Relaxed structures: CdS

In CdS, every S atom was replaced by O, Se or Te. Each began in the structure of CdS, and the atoms and the lattice relaxed within its symmetry.

CdTe (P63mc), relaxed in PBEsol (VASP):
{"group": "P6_3mc", "cell": {"a": 4.594, "c": 30.019}, "sites": [["Cd", "2a", 0, 0, 0], ["Cd", "2b", "1/3", "2/3", 0.125], ["Cd", "2b", "1/3", "2/3", 0.3751], ["Cd", "2b", "1/3", "2/3", 0.75], ["Te", "2a", 0, 0, 0.0937], ["Te", "2b", "1/3", "2/3", 0.2186], ["Te", "2b", "1/3", "2/3", 0.4688], ["Te", "2b", "1/3", "2/3", 0.8439]]}
